Relaxed structures: Al4PAs3

Biaxial strain was applied to Al4PAs3 in the (001) plane. Positive strain is tensile. The atoms and the rest of the lattice relaxed, so that the only stress is the imposed one.

Al4PAs3 (Pmm2), relaxed in RPBE (VASP):
{"group": "Pmm2", "cell": {"a": 4.04, "b": 8.085, "c": 5.707}, "sites": [["Al", "1c", 0.5, 0, 0.4959], ["Al", "1d", 0.5, 0.5, 0.5129], ["Al", "2g", 0, 0.2572, 0.9954], ["As", "1a", 0, 0, 0.7505], ["As", "2h", 0.5, 0.2541, 0.2501], ["P", "1b", 0, 0.5, 0.7498]]}

Al4PAs3 (Pmm2), +0.75% biaxial strain in the (001) plane, relaxed in r2SCAN (VASP):
{"group": "Pmm2", "cell": {"a": 4.007, "b": 8.019, "c": 5.579}, "sites": [["Al", "1c", 0.5, 0, 0.4962], ["Al", "1d", 0.5, 0.5, 0.5119], ["Al", "2g", 0, 0.2564, 0.9958], ["As", "1a", 0, 0, 0.7504], ["As", "2h", 0.5, 0.2537, 0.2501], ["P", "1b", 0, 0.5, 0.7498]]}

Al4PAs3 (Pmm2), +0.75% biaxial strain in the (001) plane, relaxed in PBEsol (GPAW):
{"group": "Pmm2", "cell": {"a": 4.013, "b": 8.031, "c": 5.581}, "sites": [["Al", "1c", 0.5, 0, 0.496], ["Al", "1d", 0.5, 0.5, 0.5125], ["Al", "2g", 0, 0.2567, 0.9956], ["As", "1a", 0, 0, 0.7507], ["As", "2h", 0.5, 0.2539, 0.2501], ["P", "1b", 0, 0.5, 0.7496]]}

Al4PAs3 (Pmm2), +0.75% biaxial strain in the (001) plane, relaxed in RPBE (VASP):
{"group": "Pmm2", "cell": {"a": 4.07, "b": 8.146, "c": 5.668}, "sites": [["Al", "1c", 0.5, 0, 0.496], ["Al", "1d", 0.5, 0.5, 0.513], ["Al", "2g", 0, 0.2572, 0.9953], ["As", "1a", 0, 0, 0.7505], ["As", "2h", 0.5, 0.254, 0.2501], ["P", "1b", 0, 0.5, 0.7498]]}

Al4PAs3 (Pmm2), +1.5% biaxial strain in the (001) plane, relaxed in r2SCAN (VASP):
{"group": "Pmm2", "cell": {"a": 4.037, "b": 8.078, "c": 5.537}, "sites": [["Al", "1c", 0.5, 0, 0.4962], ["Al", "1d", 0.5, 0.5, 0.512], ["Al", "2g", 0, 0.2565, 0.9957], ["As", "1a", 0, 0, 0.7505], ["As", "2h", 0.5, 0.2536, 0.2501], ["P", "1b", 0, 0.5, 0.7498]]}

Al4PAs3 (Pmm2), +1.5% biaxial strain in the (001) plane, relaxed in PBEsol (GPAW):
{"group": "Pmm2", "cell": {"a": 4.043, "b": 8.091, "c": 5.537}, "sites": [["Al", "1c", 0.5, 0, 0.496], ["Al", "1d", 0.5, 0.5, 0.5126], ["Al", "2g", 0, 0.2568, 0.9955], ["As", "1a", 0, 0, 0.7507], ["As", "2h", 0.5, 0.2539, 0.2501], ["P", "1b", 0, 0.5, 0.7495]]}

Al4PAs3 (Pmm2), +1.5% biaxial strain in the (001) plane, relaxed in RPBE (VASP):
{"group": "Pmm2", "cell": {"a": 4.1, "b": 8.206, "c": 5.628}, "sites": [["Al", "1c", 0.5, 0, 0.496], ["Al", "1d", 0.5, 0.5, 0.513], ["Al", "2g", 0, 0.2573, 0.9953], ["As", "1a", 0, 0, 0.7505], ["As", "2h", 0.5, 0.254, 0.2501], ["P", "1b", 0, 0.5, 0.7497]]}

Al4PAs3 (Pmm2), +2.25% biaxial strain in the (001) plane, relaxed in r2SCAN (VASP):
{"group": "Pmm2", "cell": {"a": 4.067, "b": 8.138, "c": 5.495}, "sites": [["Al", "1c", 0.5, 0, 0.4963], ["Al", "1d", 0.5, 0.5, 0.512], ["Al", "2g", 0, 0.2565, 0.9957], ["As", "1a", 0, 0, 0.7505], ["As", "2h", 0.5, 0.2536, 0.2501], ["P", "1b", 0, 0.5, 0.7497]]}

Al4PAs3 (Pmm2), +2.25% biaxial strain in the (001) plane, relaxed in PBEsol (GPAW):
{"group": "Pmm2", "cell": {"a": 4.073, "b": 8.151, "c": 5.491}, "sites": [["Al", "1c", 0.5, 0, 0.496], ["Al", "1d", 0.5, 0.5, 0.5126], ["Al", "2g", 0, 0.2568, 0.9955], ["As", "1a", 0, 0, 0.7508], ["As", "2h", 0.5, 0.2538, 0.2501], ["P", "1b", 0, 0.5, 0.7495]]}

Al4PAs3 (Pmm2), +2.25% biaxial strain in the (001) plane, relaxed in RPBE (VASP):
{"group": "Pmm2", "cell": {"a": 4.131, "b": 8.267, "c": 5.588}, "sites": [["Al", "1c", 0.5, 0, 0.4961], ["Al", "1d", 0.5, 0.5, 0.513], ["Al", "2g", 0, 0.2573, 0.9953], ["As", "1a", 0, 0, 0.7506], ["As", "2h", 0.5, 0.2539, 0.2501], ["P", "1b", 0, 0.5, 0.7497]]}

Al4PAs3 (Pmm2), +2.25% biaxial strain in the (001) plane, other dimensions held, relaxed in r2SCAN (VASP):
{"group": "Pmm2", "cell": {"a": 4.067, "b": 8.138, "c": 5.62}, "sites": [["Al", "1c", 0.5, 0, 0.4963], ["Al", "1d", 0.5, 0.5, 0.5117], ["Al", "2g", 0, 0.2565, 0.9958], ["As", "1a", 0, 0, 0.7503], ["As", "2h", 0.5, 0.2536, 0.2501], ["P", "1b", 0, 0.5, 0.75]]}

Al4PAs3 (Pmm2), +2.25% biaxial strain in the (001) plane, other dimensions held, relaxed in PBEsol (GPAW):
{"group": "Pmm2", "cell": {"a": 4.073, "b": 8.151, "c": 5.625}, "sites": [["Al", "1c", 0.5, 0, 0.4961], ["Al", "1d", 0.5, 0.5, 0.5123], ["Al", "2g", 0, 0.2568, 0.9956], ["As", "1a", 0, 0, 0.7505], ["As", "2h", 0.5, 0.2538, 0.2501], ["P", "1b", 0, 0.5, 0.7498]]}

Al4PAs3 (Pmm2), +2.25% biaxial strain in the (001) plane, other dimensions held, relaxed in RPBE (VASP):
{"group": "Pmm2", "cell": {"a": 4.131, "b": 8.267, "c": 5.707}, "sites": [["Al", "1c", 0.5, 0, 0.4961], ["Al", "1d", 0.5, 0.5, 0.5127], ["Al", "2g", 0, 0.2573, 0.9954], ["As", "1a", 0, 0, 0.7503], ["As", "2h", 0.5, 0.2539, 0.2501], ["P", "1b", 0, 0.5, 0.75]]}
